Relaxed structures: Fe2Si

Films of Fe2Si with (10-10) faces were cut to different thicknesses. Each has the bulk's composition, and bare surfaces. The in-plane lattice was held at the bulk's, and all atoms relaxed.

Fe2Si (P-3m1), spin-polarized, relaxed in PBE (GPAW):
{"group": "P-3m1", "cell": {"a": 3.942, "c": 4.852}, "sites": [["Fe", "1a", 0, 0, 0], ["Fe", "1b", 0, 0, 0.5], ["Fe", "2d", "1/3", "2/3", 0.6787], ["Si", "2d", "1/3", "2/3", 0.1809]]}

The (10-10) surface of Fe2Si (P-3m1), 6.8 Å film, spin-polarized, relaxed in PBE (GPAW):
12
Lattice="3.9416 0 0 0 4.8522 0 0 0 18.6658" pbc="T T F"
Si 0 1.107 6.513
Fe 0 3.526 6.529
Fe 1.971 2.411 7.468
Fe 1.971 4.816 7.551
Fe 0 1.606 8.814
Si 0 3.997 8.849
Si 1.971 0.855 9.817
Fe 1.971 3.247 9.852
Fe 0 0.036 11.115
Fe 0 2.441 11.198
Fe 1.971 1.326 12.136
Si 1.971 3.745 12.152

The (10-10) surface of Fe2Si (P-3m1), 10.2 Å film, spin-polarized, relaxed in PBE (GPAW):
18
Lattice="3.9416 0 0 0 4.8522 0 0 0 22.0653" pbc="T T F"
Si 0 1.133 6.472
Fe 0 3.549 6.492
Fe 1.971 2.439 7.466
Fe 1.971 4.843 7.538
Fe 0 1.582 8.776
Si 0 3.987 8.804
Si 1.971 0.886 9.888
Fe 1.971 3.287 9.868
Fe 0 0 11.033
Fe 0 2.426 11.033
Fe 1.971 1.565 12.198
Si 1.971 3.967 12.177
Si 0 0.865 13.261
Fe 0 3.271 13.289
Fe 1.971 0.009 14.527
Fe 1.971 2.413 14.6
Fe 0 1.303 15.573
Si 0 3.719 15.594

The (10-10) surface of Fe2Si (P-3m1), 13.6 Å film, spin-polarized, relaxed in PBE (GPAW):
24
Lattice="3.9416 0 0 0 4.8522 0 0 0 25.4648" pbc="T T F"
Si 0 1.132 6.464
Fe 0 3.547 6.488
Fe 1.971 2.437 7.455
Fe 1.971 4.841 7.53
Fe 0 1.588 8.768
Si 0 3.993 8.803
Si 1.971 0.882 9.868
Fe 1.971 3.284 9.856
Fe 0 0 11.03
Fe 0 2.427 11.032
Si 1.971 3.966 12.149
Fe 1.971 1.551 12.159
Si 0 0.887 13.316
Fe 0 3.301 13.306
Fe 1.971 0 14.435
Fe 1.971 2.425 14.433
Fe 0 1.568 15.608
Si 0 3.97 15.596
Si 1.971 0.859 16.662
Fe 1.971 3.264 16.697
Fe 0 0.011 17.935
Fe 0 2.415 18.01
Fe 1.971 1.305 18.976
Si 1.971 3.72 19
